Relaxed structures: Cu4Cd2SiGeS8

In Cu4Cd2SiGeS8, every Cd atom was replaced by Mg, Fe, Zn or Hg. Each began in the structure of Cu4Cd2SiGeS8, and the atoms and the lattice relaxed within its symmetry.

Cu4Cd2SiGeS8 (Pm), relaxed in r2SCAN+rVV10:
{"group": "Pm", "cell": {"a": 6.245, "b": 7.623, "c": 6.454, "beta": 90.09}, "sites": [["Cd", "1a", 0.5036, 0, 0.3418], ["Cd", "1b", 0.0025, 0.5, 0.6526], ["Cu", "2c", 0.0012, 0.251, 0.1751], ["Cu", "2c", 0.4998, 0.2535, 0.827], ["Ge", "1a", 0.0052, 0, 0.6792], ["S", "1a", 0.0976, 0, 0.3439], ["S", "1a", 0.6477, 0, 0.7086], ["S", "1b", 0.1653, 0.5, 0.2941], ["S", "1b", 0.5975, 0.5, 0.6416], ["S", "2c", 0.1379, 0.2325, 0.8465], ["S", "2c", 0.6363, 0.2774, 0.1602], ["Si", "1b", 0.5077, 0.5, 0.3205]]}

Cu4Cd2SiGeS8 (Pm), relaxed in HISS:
{"group": "Pm", "cell": {"a": 6.273, "b": 7.658, "c": 6.528, "beta": 90.08}, "sites": [["Cd", "1a", 0.5053, 0, 0.3427], ["Cd", "1b", 0.005, 0.5, 0.6522], ["Cu", "2c", 0.0009, 0.2506, 0.1757], ["Cu", "2c", 0.5006, 0.2541, 0.8262], ["Ge", "1a", 0.0051, 0, 0.6794], ["S", "1a", 0.1012, 0, 0.3534], ["S", "1a", 0.6531, 0, 0.7025], ["S", "1b", 0.1686, 0.5, 0.2994], ["S", "1b", 0.6017, 0.5, 0.634], ["S", "2c", 0.1326, 0.2305, 0.8418], ["S", "2c", 0.6309, 0.2783, 0.1642], ["Si", "1b", 0.5074, 0.5, 0.3207]]}

Cu4Mg2SiGeS8 (Pm), relaxed in PBEsol:
{"group": "Pm", "cell": {"a": 6.161, "b": 7.557, "c": 6.397, "beta": 90.07}, "sites": [["Cu", "2c", 0.0001, 0.2508, 0.1774], ["Cu", "2c", 0.4987, 0.2539, 0.8251], ["Ge", "1a", 0.005, 0, 0.6774], ["Mg", "1a", 0.5085, 0, 0.3385], ["Mg", "1b", 0.0077, 0.5, 0.655], ["S", "1a", 0.1086, 0, 0.3411], ["S", "1a", 0.6405, 0, 0.6982], ["S", "1b", 0.159, 0.5, 0.3039], ["S", "1b", 0.6084, 0.5, 0.6447], ["S", "2c", 0.1343, 0.2379, 0.8465], ["S", "2c", 0.633, 0.2728, 0.1604], ["Si", "1b", 0.5078, 0.5, 0.3228]]}

Cu4Mg2SiGeS8 (Pm), relaxed in r2SCAN:
{"group": "Pm", "cell": {"a": 6.2, "b": 7.582, "c": 6.453, "beta": 90.07}, "sites": [["Cu", "2c", 0.0001, 0.2506, 0.1762], ["Cu", "2c", 0.4982, 0.2536, 0.8258], ["Ge", "1a", 0.0047, 0, 0.6768], ["Mg", "1a", 0.5082, 0, 0.3391], ["Mg", "1b", 0.0079, 0.5, 0.655], ["S", "1a", 0.1106, 0, 0.3451], ["S", "1a", 0.6435, 0, 0.6946], ["S", "1b", 0.1617, 0.5, 0.3079], ["S", "1b", 0.6109, 0.5, 0.6408], ["S", "2c", 0.1321, 0.2372, 0.8434], ["S", "2c", 0.6307, 0.2732, 0.1633], ["Si", "1b", 0.5077, 0.5, 0.3234]]}

Cu4Mg2SiGeS8 (Pm), relaxed in r2SCAN+rVV10:
{"group": "Pm", "cell": {"a": 6.181, "b": 7.556, "c": 6.423, "beta": 90.07}, "sites": [["Cu", "2c", 0.4981, 0.2538, 0.8254], ["Cu", "2c", 0.9995, 0.2506, 0.1767], ["Ge", "1a", 0.0048, 0, 0.6769], ["Mg", "1a", 0.5085, 0, 0.3386], ["Mg", "1b", 0.0079, 0.5, 0.6552], ["S", "1a", 0.1111, 0, 0.3445], ["S", "1a", 0.6432, 0, 0.695], ["S", "1b", 0.1612, 0.5, 0.3074], ["S", "1b", 0.6111, 0.5, 0.6417], ["S", "2c", 0.1324, 0.2374, 0.8439], ["S", "2c", 0.631, 0.2728, 0.1626], ["Si", "1b", 0.5076, 0.5, 0.3234]]}

Cu4Mg2SiGeS8 (Pm), relaxed in HISS:
{"group": "Pm", "cell": {"a": 6.208, "b": 7.594, "c": 6.49, "beta": 90.08}, "sites": [["Cu", "2c", 0.4994, 0.2544, 0.8249], ["Cu", "2c", 0.9996, 0.2505, 0.177], ["Ge", "1a", 0.0048, 0, 0.677], ["Mg", "1a", 0.5089, 0, 0.3402], ["Mg", "1b", 0.0091, 0.5, 0.6542], ["S", "1a", 0.1125, 0, 0.3529], ["S", "1a", 0.649, 0, 0.6907], ["S", "1b", 0.165, 0.5, 0.3111], ["S", "1b", 0.6132, 0.5, 0.6348], ["S", "2c", 0.1281, 0.2349, 0.8394], ["S", "2c", 0.6266, 0.2742, 0.1666], ["Si", "1b", 0.5074, 0.5, 0.3234]]}

Cu4Fe2SiGeS8 (Pm), spin-polarized, relaxed in PBEsol:
{"group": "Pm", "cell": {"a": 6.072, "b": 7.326, "c": 6.316, "beta": 90.11}, "sites": [["Cu", "2c", 0.4963, 0.2556, 0.8265], ["Cu", "2c", 0.9983, 0.251, 0.1763], ["Fe", "1a", 0.5074, 0, 0.3378], ["Fe", "1b", 0.0116, 0.5, 0.6568], ["Ge", "1a", 0.0036, 0, 0.6717], ["S", "1a", 0.1346, 0, 0.3359], ["S", "1a", 0.6277, 0, 0.6721], ["S", "1b", 0.1527, 0.5, 0.3281], ["S", "1b", 0.6352, 0.5, 0.6494], ["S", "2c", 0.1265, 0.2549, 0.8402], ["S", "2c", 0.6263, 0.2586, 0.1662], ["Si", "1b", 0.5099, 0.5, 0.3298]]}

Cu4Fe2SiGeS8 (Pm), spin-polarized, relaxed in r2SCAN:
{"group": "Pm", "cell": {"a": 6.134, "b": 7.432, "c": 6.379, "beta": 90.13}, "sites": [["Cu", "2c", 0.4967, 0.2537, 0.8283], ["Cu", "2c", 0.9989, 0.2513, 0.1738], ["Fe", "1a", 0.5076, 0, 0.339], ["Fe", "1b", 0.0098, 0.5, 0.6554], ["Ge", "1a", 0.0045, 0, 0.6702], ["S", "1a", 0.1276, 0, 0.3385], ["S", "1a", 0.6364, 0, 0.6771], ["S", "1b", 0.1577, 0.5, 0.3241], ["S", "1b", 0.6275, 0.5, 0.6479], ["S", "2c", 0.1266, 0.2476, 0.8371], ["S", "2c", 0.6263, 0.2644, 0.1692], ["Si", "1b", 0.5092, 0.5, 0.3309]]}

Cu4Fe2SiGeS8 (Pm), spin-polarized, relaxed in r2SCAN+rVV10:
{"group": "Pm", "cell": {"a": 6.115, "b": 7.402, "c": 6.348, "beta": 90.13}, "sites": [["Cu", "2c", 0.4964, 0.2538, 0.8281], ["Cu", "2c", 0.9983, 0.2513, 0.1743], ["Fe", "1a", 0.5078, 0, 0.3385], ["Fe", "1b", 0.0097, 0.5, 0.6555], ["Ge", "1a", 0.0046, 0, 0.6704], ["S", "1a", 0.1282, 0, 0.3379], ["S", "1a", 0.6362, 0, 0.6773], ["S", "1b", 0.1573, 0.5, 0.3237], ["S", "1b", 0.628, 0.5, 0.6487], ["S", "2c", 0.1269, 0.248, 0.8377], ["S", "2c", 0.6266, 0.2638, 0.1685], ["Si", "1b", 0.5092, 0.5, 0.3307]]}

Cu4Fe2SiGeS8 (Pm), spin-polarized, relaxed in HISS:
{"group": "Pm", "cell": {"a": 6.172, "b": 7.496, "c": 6.454, "beta": 90.11}, "sites": [["Cu", "2c", 0.4984, 0.2537, 0.8274], ["Cu", "2c", 0.9988, 0.2512, 0.1744], ["Fe", "1a", 0.5085, 0, 0.3405], ["Fe", "1b", 0.0095, 0.5, 0.6541], ["Ge", "1a", 0.0051, 0, 0.6711], ["S", "1a", 0.1215, 0, 0.3479], ["S", "1a", 0.6464, 0, 0.6804], ["S", "1b", 0.1633, 0.5, 0.3213], ["S", "1b", 0.622, 0.5, 0.6402], ["S", "2c", 0.1251, 0.24, 0.835], ["S", "2c", 0.624, 0.2695, 0.1708], ["Si", "1b", 0.5084, 0.5, 0.3294]]}

Cu4Zn2SiGeS8 (Pm), relaxed in PBEsol:
{"group": "Pm", "cell": {"a": 6.1, "b": 7.326, "c": 6.39, "beta": 90.1}, "sites": [["Cu", "2c", 0.4978, 0.2545, 0.8294], ["Cu", "2c", 0.9985, 0.2516, 0.1721], ["Ge", "1a", 0.0055, 0, 0.6681], ["S", "1a", 0.1241, 0, 0.336], ["S", "1a", 0.6363, 0, 0.6828], ["S", "1b", 0.1551, 0.5, 0.3211], ["S", "1b", 0.625, 0.5, 0.6481], ["S", "2c", 0.1304, 0.2473, 0.8413], ["S", "2c", 0.6286, 0.263, 0.1651], ["Si", "1b", 0.5086, 0.5, 0.3308], ["Zn", "1a", 0.5053, 0, 0.3442], ["Zn", "1b", 0.0069, 0.5, 0.6529]]}

Cu4Zn2SiGeS8 (Pm), relaxed in r2SCAN:
{"group": "Pm", "cell": {"a": 6.142, "b": 7.364, "c": 6.446, "beta": 90.1}, "sites": [["Cu", "2c", 0.4972, 0.2541, 0.8297], ["Cu", "2c", 0.9985, 0.2513, 0.1715], ["Ge", "1a", 0.0054, 0, 0.6684], ["S", "1a", 0.1242, 0, 0.3405], ["S", "1a", 0.6399, 0, 0.6813], ["S", "1b", 0.1585, 0.5, 0.3226], ["S", "1b", 0.6253, 0.5, 0.6442], ["S", "2c", 0.1288, 0.2457, 0.8391], ["S", "2c", 0.6271, 0.2644, 0.1673], ["Si", "1b", 0.5086, 0.5, 0.3308], ["Zn", "1a", 0.5054, 0, 0.3448], ["Zn", "1b", 0.0071, 0.5, 0.6523]]}

Cu4Zn2SiGeS8 (Pm), relaxed in r2SCAN+rVV10:
{"group": "Pm", "cell": {"a": 6.123, "b": 7.332, "c": 6.418, "beta": 90.1}, "sites": [["Cu", "2c", 0.497, 0.2543, 0.8296], ["Cu", "2c", 0.9979, 0.2513, 0.1717], ["Ge", "1a", 0.0055, 0, 0.6684], ["S", "1a", 0.1247, 0, 0.3399], ["S", "1a", 0.6398, 0, 0.6814], ["S", "1b", 0.158, 0.5, 0.3224], ["S", "1b", 0.6257, 0.5, 0.6449], ["S", "2c", 0.1291, 0.246, 0.8396], ["S", "2c", 0.6274, 0.2639, 0.1667], ["Si", "1b", 0.5086, 0.5, 0.3308], ["Zn", "1a", 0.5055, 0, 0.3444], ["Zn", "1b", 0.0069, 0.5, 0.6525]]}

Cu4Zn2SiGeS8 (Pm), relaxed in HISS:
{"group": "Pm", "cell": {"a": 6.154, "b": 7.367, "c": 6.496, "beta": 90.1}, "sites": [["Cu", "2c", 0.4983, 0.2547, 0.8297], ["Cu", "2c", 0.9982, 0.2511, 0.1716], ["Ge", "1a", 0.0056, 0, 0.6687], ["S", "1a", 0.1255, 0, 0.3489], ["S", "1a", 0.646, 0, 0.6777], ["S", "1b", 0.1623, 0.5, 0.3253], ["S", "1b", 0.6267, 0.5, 0.6377], ["S", "2c", 0.1248, 0.2432, 0.8351], ["S", "2c", 0.6231, 0.2657, 0.1705], ["Si", "1b", 0.5085, 0.5, 0.3308], ["Zn", "1a", 0.5061, 0, 0.3462], ["Zn", "1b", 0.0079, 0.5, 0.6509]]}

Cu4Hg2SiGeS8 (Pm), relaxed in r2SCAN+rVV10:
{"group": "Pm", "cell": {"a": 6.269, "b": 7.623, "c": 6.459, "beta": 90.07}, "sites": [["Cu", "2c", 0.0026, 0.2516, 0.1729], ["Cu", "2c", 0.5013, 0.2532, 0.8291], ["Ge", "1a", 0.006, 0, 0.6785], ["Hg", "1a", 0.4973, 0, 0.3451], ["Hg", "1b", 0.9956, 0.5, 0.6521], ["S", "1a", 0.0927, 0, 0.3413], ["S", "1a", 0.6501, 0, 0.7126], ["S", "1b", 0.1673, 0.5, 0.2911], ["S", "1b", 0.5925, 0.5, 0.6428], ["S", "2c", 0.141, 0.2317, 0.8461], ["S", "2c", 0.639, 0.278, 0.1603], ["Si", "1b", 0.5081, 0.5, 0.3199]]}

Cu4Zn2SiGeS8 (Pm), held on the lattice of Cu4Cd2SiGeS8, relaxed in HSE06:
{"group": "Pm", "cell": {"a": 6.296, "b": 7.69, "c": 6.549, "beta": 90.09}, "sites": [["Cu", "2c", 0.0009, 0.2521, 0.1736], ["Cu", "2c", 0.4985, 0.2529, 0.827], ["Ge", "1a", 0.0054, 0, 0.6679], ["S", "1a", 0.1229, 0, 0.3439], ["S", "1a", 0.646, 0, 0.6817], ["S", "1b", 0.1639, 0.5, 0.3218], ["S", "1b", 0.6241, 0.5, 0.6418], ["S", "2c", 0.1248, 0.2406, 0.8315], ["S", "2c", 0.6233, 0.2693, 0.1746], ["Si", "1b", 0.5088, 0.5, 0.3318], ["Zn", "1a", 0.5041, 0, 0.348], ["Zn", "1b", 0.0072, 0.5, 0.65]]}

Cu4Zn2SiGeS8 (Pm), held on the lattice of Cu4Cd2SiGeS8, relaxed in PBEsol:
{"group": "Pm", "cell": {"a": 6.218, "b": 7.588, "c": 6.441, "beta": 90.09}, "sites": [["Cu", "2c", 0.0013, 0.2521, 0.1724], ["Cu", "2c", 0.4982, 0.2528, 0.8283], ["Ge", "1a", 0.005, 0, 0.6678], ["S", "1a", 0.1216, 0, 0.3331], ["S", "1a", 0.6366, 0, 0.6855], ["S", "1b", 0.1565, 0.5, 0.3186], ["S", "1b", 0.6227, 0.5, 0.6504], ["S", "2c", 0.1303, 0.2454, 0.8375], ["S", "2c", 0.6286, 0.2658, 0.1692], ["Si", "1b", 0.5086, 0.5, 0.3314], ["Zn", "1a", 0.5031, 0, 0.3453], ["Zn", "1b", 0.0064, 0.5, 0.653]]}

Cu4Zn2SiGeS8 (Pm), held on the lattice of Cu4Cd2SiGeS8, relaxed in r2SCAN:
{"group": "Pm", "cell": {"a": 6.265, "b": 7.655, "c": 6.489, "beta": 90.08}, "sites": [["Cu", "2c", 0.0014, 0.2518, 0.172], ["Cu", "2c", 0.4973, 0.2522, 0.828], ["Ge", "1a", 0.005, 0, 0.6678], ["S", "1a", 0.1221, 0, 0.3375], ["S", "1a", 0.6409, 0, 0.6842], ["S", "1b", 0.1606, 0.5, 0.3202], ["S", "1b", 0.6233, 0.5, 0.6467], ["S", "2c", 0.1281, 0.2433, 0.8345], ["S", "2c", 0.6265, 0.2677, 0.1722], ["Si", "1b", 0.5088, 0.5, 0.3317], ["Zn", "1a", 0.5033, 0, 0.3463], ["Zn", "1b", 0.0066, 0.5, 0.6521]]}

Cu4Zn2SiGeS8 (Pm), held on the lattice of Cu4Cd2SiGeS8, relaxed in r2SCAN+rVV10:
{"group": "Pm", "cell": {"a": 6.245, "b": 7.624, "c": 6.454, "beta": 90.09}, "sites": [["Cu", "2c", 0.0006, 0.252, 0.1724], ["Cu", "2c", 0.4973, 0.2524, 0.8281], ["Ge", "1a", 0.0051, 0, 0.6677], ["S", "1a", 0.1225, 0, 0.3364], ["S", "1a", 0.6406, 0, 0.6844], ["S", "1b", 0.16, 0.5, 0.3197], ["S", "1b", 0.6235, 0.5, 0.6481], ["S", "2c", 0.1286, 0.2437, 0.8348], ["S", "2c", 0.627, 0.2671, 0.1717], ["Si", "1b", 0.5087, 0.5, 0.3318], ["Zn", "1a", 0.5035, 0, 0.3454], ["Zn", "1b", 0.0064, 0.5, 0.6525]]}

Cu4Zn2SiGeS8 (Pm), held on the lattice of Cu4Cd2SiGeS8, relaxed in HISS:
{"group": "Pm", "cell": {"a": 6.274, "b": 7.658, "c": 6.528, "beta": 90.08}, "sites": [["Cu", "2c", 0.0003, 0.2519, 0.173], ["Cu", "2c", 0.499, 0.253, 0.8277], ["Ge", "1a", 0.0055, 0, 0.6677], ["S", "1a", 0.1242, 0, 0.3464], ["S", "1a", 0.6485, 0, 0.6798], ["S", "1b", 0.1648, 0.5, 0.3233], ["S", "1b", 0.6252, 0.5, 0.6404], ["S", "2c", 0.1235, 0.2401, 0.8295], ["S", "2c", 0.6219, 0.2692, 0.1761], ["Si", "1b", 0.5086, 0.5, 0.3321], ["Zn", "1a", 0.5042, 0, 0.348], ["Zn", "1b", 0.0069, 0.5, 0.6498]]}
